Crystal record: CdHfCl6 (R3)

The starting structure is that of TiCl3 (R-3), with Ti replaced by equal parts of Cd and Hf in one ordered arrangement.

The geometry is from PBE+D3(BJ) (GPAW, 550 eV cutoff) under symmetry constraints. Single-point runs followed with the hybrid HSE06 (VASP). Values from the machine-learned potential MACE-MPA-0+D3(BJ) follow a separate relaxation.

Computing times, on virtual CPUs of a shared server
Method | k-points | One run
PBE+D3(BJ) (GPAW) | 5×5×5 | 4 min on 2 CPUs
HSE06 (VASP) | 3×3×3 | not given
MACE-MPA-0+D3(BJ) | n/a | under 1 s on 1 CPU
One run is the wall time to compute the 8-atom cell from scratch, at fixed geometry with those k-points, plus any analysis of its bands, orbitals and charges, which differs between methods.

The HSE06 k-mesh misses a band edge, which was reached by a step of 0.10 eV along the PBE+D3(BJ) bands.

The crystal is trigonal (R3). Its primitive cell in POSCAR format:
CdHfCl6
1.0
3.2436 1.8727 5.8684
-3.2436 1.8727 5.8684
0 -3.7454 5.8684
Cl Cd Hf
6 1 1
Direct
0.5742 0.2811 0.899
0.899 0.5742 0.2811
0.7445 0.059 0.4411
0.059 0.4411 0.7445
0.4411 0.7445 0.059
0.2811 0.899 0.5742
0.3349 0.3349 0.3349
0.6662 0.6662 0.6662

Hf has 6 Cl at 2.47 Å; Cd has 6 Cl at 2.64 Å.

At 0 K, PBE+D3(BJ) finds no imaginary vibration at the zone centre.

Band gap (eV): PBE+D3(BJ) gives 3.65, HSE06 gives 5.04
Formation energy (eV/atom): PBE+D3(BJ) gives −1.678, MACE-MPA-0+D3(BJ) gives −1.783
Volume per atom (Å³): PBE+D3(BJ) gives 26.73, MACE-MPA-0+D3(BJ) gives 27.00
Bulk modulus (GPa): PBE+D3(BJ) gives 13, MACE-MPA-0+D3(BJ) gives 13
Shear modulus (GPa): PBE+D3(BJ) gives 7, MACE-MPA-0+D3(BJ) gives 7

In PBE+D3(BJ) the gap is indirect; the valence edge is mainly Cl p; the conduction edge is mainly Hf d.